Relaxed structures: IrGa

In IrGa, one Ir atom in 16 was replaced by Fe, Cu or Ag. All runs used one cell of 32 atoms, in which the atoms and the lattice relaxed.

Fe substituting for Ir in IrGa (Pm-3m), 1 in 16, spin-polarized, relaxed in r2SCAN (VASP):
{"group": "Fm-3m", "cell": {"a": 12.088}, "sites": [["Fe", "4b", 0, 0, 0.5], ["Ga", "32f", 0.1212, 0.1212, 0.3788], ["Ga", "32f", 0.1253, 0.1253, 0.1253], ["Ir", "4a", 0, 0, 0], ["Ir", "8c", 0.25, 0.25, 0.25], ["Ir", "24d", 0, 0.25, 0.25], ["Ir", "24e", 0, 0, 0.2479]]}

Fe substituting for Ir in IrGa (Pm-3m), 1 in 16, spin-polarized, relaxed in PBEsol (GPAW) (doubtful):
{"group": "Fm-3m", "cell": {"a": 12.069}, "sites": [["Fe", "4b", 0, 0, 0.5], ["Ga", "32f", 0.122, 0.122, 0.378], ["Ga", "32f", 0.1255, 0.1255, 0.1255], ["Ir", "4a", 0, 0, 0], ["Ir", "8c", 0.25, 0.25, 0.25], ["Ir", "24d", 0, 0.25, 0.25], ["Ir", "24e", 0, 0, 0.2494]]}

Cu substituting for Ir in IrGa (Pm-3m), 1 in 16, relaxed in r2SCAN (VASP):
{"group": "Fm-3m", "cell": {"a": 12.103}, "sites": [["Cu", "4b", 0, 0, 0.5], ["Ga", "32f", 0.1228, 0.1228, 0.3772], ["Ga", "32f", 0.1245, 0.1245, 0.1245], ["Ir", "4a", 0, 0, 0], ["Ir", "8c", 0.25, 0.25, 0.25], ["Ir", "24d", 0, 0.25, 0.25], ["Ir", "24e", 0, 0, 0.2507]]}

Cu substituting for Ir in IrGa (Pm-3m), 1 in 16, relaxed in PBEsol (GPAW):
{"group": "Fm-3m", "cell": {"a": 12.092}, "sites": [["Cu", "4b", 0, 0, 0.5], ["Ga", "32f", 0.123, 0.123, 0.377], ["Ga", "32f", 0.1246, 0.1246, 0.1246], ["Ir", "4a", 0, 0, 0], ["Ir", "8c", 0.25, 0.25, 0.25], ["Ir", "24d", 0, 0.25, 0.25], ["Ir", "24e", 0, 0, 0.2504]]}

Ag substituting for Ir in IrGa (Pm-3m), 1 in 16, relaxed in r2SCAN (VASP):
{"group": "Fm-3m", "cell": {"a": 12.151}, "sites": [["Ag", "4b", 0, 0, 0.5], ["Ga", "32f", 0.1239, 0.1239, 0.1239], ["Ga", "32f", 0.1259, 0.1259, 0.3741], ["Ir", "4a", 0, 0, 0], ["Ir", "8c", 0.25, 0.25, 0.25], ["Ir", "24d", 0, 0.25, 0.25], ["Ir", "24e", 0, 0, 0.2498]]}

Ag substituting for Ir in IrGa (Pm-3m), 1 in 16, relaxed in PBEsol (GPAW):
{"group": "Fm-3m", "cell": {"a": 12.137}, "sites": [["Ag", "4b", 0, 0, 0.5], ["Ga", "32f", 0.1241, 0.1241, 0.1241], ["Ga", "32f", 0.1258, 0.1258, 0.3742], ["Ir", "4a", 0, 0, 0], ["Ir", "8c", 0.25, 0.25, 0.25], ["Ir", "24d", 0, 0.25, 0.25], ["Ir", "24e", 0, 0, 0.2497]]}
